Relaxed structures: Sc2GaSb

A uniaxial stress strained Sc2GaSb along [001]. Positive strain is tensile. Indices refer to the conventional cell of the ordered crystal (Cmcm). The atoms and the rest of the lattice relaxed, so that the only stress is the imposed one.

Sc2GaSb (Cmcm), relaxed in HSE06:
{"group": "Cmcm", "cell": {"a": 4.161, "b": 21.823, "c": 4.016}, "sites": [["Ga", "4c", 0, 0.4621, 0.75], ["Sb", "4c", 0, 0.1889, 0.75], ["Sc", "4c", 0, 0.0588, 0.75], ["Sc", "4c", 0, 0.3244, 0.75]]}

Sc2GaSb (Cmcm), relaxed in HSEsol:
{"group": "Cmcm", "cell": {"a": 4.119, "b": 21.624, "c": 3.979}, "sites": [["Ga", "4c", 0, 0.4622, 0.75], ["Sb", "4c", 0, 0.1892, 0.75], ["Sc", "4c", 0, 0.059, 0.75], ["Sc", "4c", 0, 0.3246, 0.75]]}

Sc2GaSb (Cmcm), -1.2% uniaxial strain along [001], relaxed in r2SCAN (doubtful: the k-mesh, or the interpolation on it, may be too coarse):
{"group": "Cmcm", "cell": {"a": 4.177, "b": 21.879, "c": 3.976}, "sites": [["Ga", "4c", 0, 0.4621, 0.75], ["Sb", "4c", 0, 0.1883, 0.75], ["Sc", "4c", 0, 0.0584, 0.75], ["Sc", "4c", 0, 0.324, 0.75]]}

Sc2GaSb (Cmcm), -1.2% uniaxial strain along [001], relaxed in PBEsol:
{"group": "Cmcm", "cell": {"a": 4.127, "b": 21.639, "c": 3.919}, "sites": [["Ga", "4c", 0, 0.4616, 0.25], ["Sb", "4c", 0, 0.1904, 0.25], ["Sc", "4c", 0, 0.0596, 0.25], ["Sc", "4c", 0, 0.3258, 0.25]]}

Sc2GaSb (Cmcm), -1.2% uniaxial strain along [001], relaxed in HSE06:
{"group": "Cmcm", "cell": {"a": 4.177, "b": 21.85, "c": 3.97}, "sites": [["Ga", "4c", 0, 0.462, 0.75], ["Sb", "4c", 0, 0.189, 0.75], ["Sc", "4c", 0, 0.0589, 0.75], ["Sc", "4c", 0, 0.3244, 0.75]]}

Sc2GaSb (Cmcm), -1.2% uniaxial strain along [001], relaxed in HSEsol:
{"group": "Cmcm", "cell": {"a": 4.138, "b": 21.65, "c": 3.93}, "sites": [["Ga", "4c", 0, 0.4621, 0.75], ["Sb", "4c", 0, 0.1892, 0.75], ["Sc", "4c", 0, 0.059, 0.75], ["Sc", "4c", 0, 0.3246, 0.75]]}

Sc2GaSb (Cmcm), -2.4% uniaxial strain along [001], relaxed in r2SCAN (doubtful: the k-mesh, or the interpolation on it, may be too coarse):
{"group": "Cmcm", "cell": {"a": 4.2, "b": 21.902, "c": 3.927}, "sites": [["Ga", "4c", 0, 0.4619, 0.25], ["Sb", "4c", 0, 0.1884, 0.25], ["Sc", "4c", 0, 0.0585, 0.25], ["Sc", "4c", 0, 0.3243, 0.25]]}

Sc2GaSb (Cmcm), -2.4% uniaxial strain along [001], relaxed in PBEsol:
{"group": "Cmcm", "cell": {"a": 4.156, "b": 21.664, "c": 3.871}, "sites": [["Ga", "4c", 0, 0.4612, 0.75], ["Sb", "4c", 0, 0.1904, 0.75], ["Sc", "4c", 0, 0.0597, 0.75], ["Sc", "4c", 0, 0.3257, 0.75]]}

Sc2GaSb (Cmcm), -2.4% uniaxial strain along [001], relaxed in HSE06:
{"group": "Cmcm", "cell": {"a": 4.198, "b": 21.878, "c": 3.922}, "sites": [["Ga", "4c", 0, 0.4619, 0.25], ["Sb", "4c", 0, 0.189, 0.25], ["Sc", "4c", 0, 0.059, 0.25], ["Sc", "4c", 0, 0.3245, 0.25]]}

Sc2GaSb (Cmcm), -2.4% uniaxial strain along [001], relaxed in HSEsol:
{"group": "Cmcm", "cell": {"a": 4.159, "b": 21.675, "c": 3.883}, "sites": [["Ga", "4c", 0, 0.462, 0.75], ["Sb", "4c", 0, 0.1893, 0.75], ["Sc", "4c", 0, 0.0591, 0.75], ["Sc", "4c", 0, 0.3247, 0.75]]}

Sc2GaSb (Cmcm), -3.6% uniaxial strain along [001], relaxed in r2SCAN (doubtful: the k-mesh, or the interpolation on it, may be too coarse):
{"group": "Cmcm", "cell": {"a": 4.225, "b": 21.933, "c": 3.879}, "sites": [["Ga", "4c", 0, 0.4615, 0.75], ["Sb", "4c", 0, 0.1885, 0.75], ["Sc", "4c", 0, 0.0586, 0.75], ["Sc", "4c", 0, 0.3243, 0.75]]}

Sc2GaSb (Cmcm), -3.6% uniaxial strain along [001], relaxed in PBEsol:
{"group": "Cmcm", "cell": {"a": 4.184, "b": 21.687, "c": 3.823}, "sites": [["Ga", "4c", 0, 0.4608, 0.75], ["Sb", "4c", 0, 0.1903, 0.75], ["Sc", "4c", 0, 0.0598, 0.75], ["Sc", "4c", 0, 0.3257, 0.75]]}

Sc2GaSb (Cmcm), -3.6% uniaxial strain along [001], relaxed in HSE06:
{"group": "Cmcm", "cell": {"a": 4.225, "b": 21.903, "c": 3.874}, "sites": [["Ga", "4c", 0, 0.4615, 0.75], ["Sb", "4c", 0, 0.189, 0.75], ["Sc", "4c", 0, 0.059, 0.75], ["Sc", "4c", 0, 0.3245, 0.75]]}

Sc2GaSb (Cmcm), -3.6% uniaxial strain along [001], relaxed in HSEsol:
{"group": "Cmcm", "cell": {"a": 4.189, "b": 21.693, "c": 3.835}, "sites": [["Ga", "4c", 0, 0.4615, 0.75], ["Sb", "4c", 0, 0.1894, 0.75], ["Sc", "4c", 0, 0.0592, 0.75], ["Sc", "4c", 0, 0.3248, 0.75]]}

Sc2GaSb (Cmcm), -3.6% uniaxial strain along [001], other dimensions held, relaxed in r2SCAN (doubtful: the k-mesh, or the interpolation on it, may be too coarse):
{"group": "Cmcm", "cell": {"a": 4.155, "b": 21.855, "c": 3.879}, "sites": [["Ga", "4c", 0, 0.4617, 0.75], ["Sb", "4c", 0, 0.189, 0.75], ["Sc", "4c", 0, 0.0589, 0.75], ["Sc", "4c", 0, 0.3248, 0.75]]}

Sc2GaSb (Cmcm), -3.6% uniaxial strain along [001], other dimensions held, relaxed in PBEsol:
{"group": "Cmcm", "cell": {"a": 4.1, "b": 21.618, "c": 3.823}, "sites": [["Ga", "4c", 0, 0.4611, 0.75], ["Sb", "4c", 0, 0.1911, 0.75], ["Sc", "4c", 0, 0.0603, 0.75], ["Sc", "4c", 0, 0.3265, 0.75]]}

Sc2GaSb (Cmcm), -3.6% uniaxial strain along [001], other dimensions held, relaxed in HSE06:
{"group": "Cmcm", "cell": {"a": 4.158, "b": 21.822, "c": 3.874}, "sites": [["Ga", "4c", 0, 0.4618, 0.75], ["Sb", "4c", 0, 0.1894, 0.75], ["Sc", "4c", 0, 0.0594, 0.75], ["Sc", "4c", 0, 0.3249, 0.75]]}

Sc2GaSb (Cmcm), -3.6% uniaxial strain along [001], other dimensions held, relaxed in HSEsol:
{"group": "Cmcm", "cell": {"a": 4.12, "b": 21.625, "c": 3.835}, "sites": [["Ga", "4c", 0, 0.4618, 0.75], ["Sb", "4c", 0, 0.1898, 0.75], ["Sc", "4c", 0, 0.0596, 0.75], ["Sc", "4c", 0, 0.3252, 0.75]]}
